Relaxed structures: MgAg3In3

Films of MgAg3In3 were cut with (0001) or (10-11) faces. Each has the bulk's composition, and bare surfaces. Indices refer to the conventional cell of the ordered crystal (R-3). The in-plane lattice was held at the bulk's, and all atoms relaxed.

MgAg3In3 (R-3), relaxed in PBEsol:
{"group": "R-3", "cell": {"a": 7.949, "c": 16.613}, "sites": [["Ag", "18f", 0.0013, 0.3204, 0.5457], ["In", "18f", 0.0003, 0.6674, 0.6204], ["Mg", "6c", 0, 0, 0.1689]]}

The (0001) surface of MgAg3In3 (R-3), 11.1 Å film, relaxed in r2SCAN:
28
Lattice="8.0185 0 0 -4.0093 6.9443 0 0 0 22.5395" pbc="T T F"
In 1.008 2.337 6.534
In -2.49 4.903 6.534
In 1.482 6.649 6.534
Ag 2.848 0.328 7.528
Ag 6.311 2.302 7.528
Ag 2.869 4.314 7.528
Mg 0 0 8.415
Mg 0 4.63 8.406
Ag 5.183 0.23 9.367
Ag 1.617 2.341 9.367
Ag 5.229 4.373 9.367
In -1.131 2.271 10.35
In 2.608 4.829 10.35
In -1.477 6.788 10.35
In 5.14 0.044 12.19
In 1.477 2.471 12.19
In 5.41 4.43 12.19
Ag -1.173 2.085 13.173
Ag 2.79 4.886 13.173
Ag -1.617 6.918 13.173
Mg 4.009 2.315 14.125
Mg 0 4.63 14.133
Ag 5.717 0.013 15.011
Ag 1.162 1.987 15.011
Ag 5.149 4.945 15.011
In -1.482 2.61 16.005
In 2.49 4.356 16.005
In -1.008 6.923 16.005

The (0001) surface of MgAg3In3 (R-3), 11.1 Å film, relaxed in PBEsol:
28
Lattice="7.9488 0 0 -3.9744 6.8839 0 0 0 22.5395" pbc="T T F"
In 0.965 2.331 6.575
In -2.439 4.883 6.575
In 1.474 6.554 6.575
Ag 2.835 0.362 7.558
Ag 6.217 2.274 7.558
Ag 2.871 4.247 7.558
Mg 0 0 8.431
Mg 0 4.589 8.484
Ag 5.111 0.255 9.377
Ag 1.64 2.33 9.377
Ag 5.172 4.299 9.377
In -1.088 2.229 10.361
In 2.588 4.827 10.361
In -1.5 6.712 10.361
In 5.063 0.065 12.179
In 1.5 2.467 12.179
In 5.361 4.352 12.179
Ag -1.137 2.039 13.163
Ag 2.777 4.88 13.163
Ag -1.64 6.849 13.163
Mg 3.974 2.295 14.108
Mg 0 4.589 14.055
Ag 5.706 0.02 14.981
Ag 1.139 1.932 14.981
Ag 5.078 4.931 14.981
In -1.474 2.624 15.965
In 2.439 4.296 15.965
In -0.965 6.848 15.965

The (10-11) surface of MgAg3In3 (R-3), 12.7 Å film, relaxed in r2SCAN:
28
Lattice="7.2471 0.0057 0 -2.8162 6.6775 0 0 0 25.1214" pbc="T T F"
Ag -0.127 6.625 6.762
In -0.676 3.842 6.925
In 2.089 5.084 7.435
Ag 1.546 2.298 7.875
Mg -2.516 6.441 8.031
Ag 4.198 3.658 8.479
In 3.684 0.902 9.156
In -0.823 2.278 9.599
Ag 3.015 6.148 10.279
Mg 2.098 3.442 10.383
Ag 1.168 0.745 10.831
In 5.158 4.584 11.16
In 0.555 5.986 11.799
Ag 0.021 3.063 12.277
Ag 2.806 4.684 12.845
In 2.272 1.76 13.323
In 4.917 3.168 13.961
Ag 4.475 0.323 14.29
Mg 0.73 4.304 14.738
Ag -0.187 1.598 14.843
In 3.651 5.468 15.523
In 1.96 0.167 15.966
Ag -1.37 4.088 16.642
Mg 5.344 1.306 17.09
Ag 1.282 5.448 17.247
In 0.738 2.663 17.686
In 3.503 3.904 18.196
Ag 2.955 1.121 18.36

The (10-11) surface of MgAg3In3 (R-3), 12.7 Å film, relaxed in PBEsol:
28
Lattice="7.1921 0.0003 0 -2.7998 6.6248 0 0 0 25.1214" pbc="T T F"
Ag -0.114 6.588 6.802
In -0.673 3.825 6.961
In 2.069 5.061 7.508
Ag 1.537 2.289 7.896
Mg -2.455 6.371 8.116
Ag 4.16 3.61 8.491
In 3.632 0.893 9.207
In -0.82 2.258 9.612
Ag 2.977 6.116 10.321
Mg 2.07 3.424 10.401
Ag 1.155 0.737 10.851
In 5.106 4.536 11.155
In 0.536 5.918 11.825
Ag 0 3.022 12.276
Ag 2.8 4.659 12.846
In 2.265 1.763 13.297
In 4.886 3.144 13.966
Ag 4.445 0.319 14.27
Mg 0.73 4.257 14.721
Ag -0.177 1.565 14.8
In 3.62 5.422 15.509
In 1.968 0.162 15.914
Ag -1.36 4.07 16.631
Mg 5.256 1.309 17.005
Ag 1.264 5.392 17.226
In 0.732 2.62 17.613
In 3.473 3.856 18.16
Ag 2.914 1.093 18.32
